Relaxed structures: Co4Al3Si

In Co4Al3Si at 10 GPa, every Si atom was replaced by Ga or Ge. Each began in the structure of Co4Al3Si, and the atoms and the lattice relaxed at 10 GPa within its symmetry.

Co4Al3Ga (P4/mmm), at 10 GPa, relaxed in PBEsol (our DFT code):
{"group": "P4/mmm", "cell": {"a": 2.785, "c": 11.123}, "sites": [["Al", "1c", 0.5, 0.5, 0], ["Al", "2h", 0.5, 0.5, 0.2491], ["Co", "2g", 0, 0, 0.1247], ["Co", "2g", 0, 0, 0.3748], ["Ga", "1d", 0.5, 0.5, 0.5]]}

Co4Al3Ga (P4/mmm), at 10 GPa, relaxed in r2SCAN (VASP):
{"group": "P4/mmm", "cell": {"a": 2.786, "c": 11.13}, "sites": [["Al", "1c", 0.5, 0.5, 0], ["Al", "2h", 0.5, 0.5, 0.2489], ["Co", "2g", 0, 0, 0.1247], ["Co", "2g", 0, 0, 0.3743], ["Ga", "1d", 0.5, 0.5, 0.5]]}

Co4Al3Ga (P4/mmm), at 10 GPa, relaxed in HSE06 (our DFT code):
{"group": "P4/mmm", "cell": {"a": 2.775, "c": 11.102}, "sites": [["Al", "1c", 0.5, 0.5, 0], ["Al", "2h", 0.5, 0.5, 0.2487], ["Co", "2g", 0, 0, 0.1246], ["Co", "2g", 0, 0, 0.3733], ["Ga", "1d", 0.5, 0.5, 0.5]]}

Co4Al3Ga (P4/mmm), at 10 GPa, relaxed in HSEsol (our DFT code):
{"group": "P4/mmm", "cell": {"a": 2.758, "c": 11.012}, "sites": [["Al", "1c", 0.5, 0.5, 0], ["Al", "2h", 0.5, 0.5, 0.2489], ["Co", "2g", 0, 0, 0.1247], ["Co", "2g", 0, 0, 0.3738], ["Ga", "1d", 0.5, 0.5, 0.5]]}

Co4Al3Ge (P4/mmm), at 10 GPa, spin-polarized, relaxed in PBEsol (our DFT code):
{"group": "P4/mmm", "cell": {"a": 2.793, "c": 11.141}, "sites": [["Al", "1c", 0.5, 0.5, 0], ["Al", "2h", 0.5, 0.5, 0.2481], ["Co", "2g", 0, 0, 0.125], ["Co", "2g", 0, 0, 0.3789], ["Ge", "1d", 0.5, 0.5, 0.5]]}

Co4Al3Ge (P4/mmm), at 10 GPa, spin-polarized, relaxed in r2SCAN (VASP):
{"group": "P4/mmm", "cell": {"a": 2.796, "c": 11.168}, "sites": [["Al", "1c", 0.5, 0.5, 0], ["Al", "2h", 0.5, 0.5, 0.2482], ["Co", "2g", 0, 0, 0.1245], ["Co", "2g", 0, 0, 0.3779], ["Ge", "1d", 0.5, 0.5, 0.5]]}

Co4Al3Ge (P4/mmm), at 10 GPa, spin-polarized, relaxed in HSEsol (our DFT code):
{"group": "P4/mmm", "cell": {"a": 2.769, "c": 11.1}, "sites": [["Al", "1c", 0.5, 0.5, 0], ["Al", "2h", 0.5, 0.5, 0.2489], ["Co", "2g", 0, 0, 0.124], ["Co", "2g", 0, 0, 0.3769], ["Ge", "1d", 0.5, 0.5, 0.5]]}
